Si3C2Sn (P3m1)

The starting structure is that of Si (Fd-3m), with 1/3 of the Si replaced by C and 1/6 of the Si replaced by Sn in one ordered arrangement.

Method
We optimised the atoms and lattice with plane-wave rev-vdW-DF2 in VASP, keeping the symmetry.

Computing times, on virtual CPUs of a shared server
Method | k-points | One run
rev-vdW-DF2 (VASP) | 13×13×3 | 2.5 min on 2 CPUs
r2SCAN+rVV10 (VASP) | 13×13×3 | 7 min on 2 CPUs
One run is the wall time to compute the 6-atom cell from scratch, at fixed geometry with those k-points, plus any analysis of its bands, orbitals and charges, which differs between methods.

A machine-learned potential finds that this structure, once disturbed, distorts and gains at least 70 meV per atom. The density of states is a broadened average over interpolated bands, and can be 20% or more from the value at the Fermi level itself. The formation energy's elemental references include diamond-cubic C. A review of the runs doubts the density of states from rev-vdW-DF2 (VASP) and r2SCAN+rVV10 (VASP), as the k-mesh, or the interpolation on it, may be too coarse.

Structure
The crystal is trigonal (P3m1). Its primitive cell in JSON:
{"lattice_angstrom": [[3.0815, 0.0, 0.0], [-1.5408, 2.6687, 0.0], [0.0, 0.0, 10.9266]], "species": ["C", "C", "Si", "Si", "Si", "Sn"], "fractional": [[0.0, 0.0, 0.7093], [0.6667, 0.3333, 0.4806], [0.3333, 0.6667, 0.7663], [0.0, 0.0, 0.5335], [0.3333, 0.6667, 0.9881], [0.6667, 0.3333, 0.2723]]}

Properties
Property | rev-vdW-DF2
Formation energy (eV/atom) | 0.150
Volume per atom (Å³) | 14.98
Density of states at E_F (states/eV per atom) | 0.33

It has no band gap in rev-vdW-DF2.

Stability
In rev-vdW-DF2 it is unstable against its elements.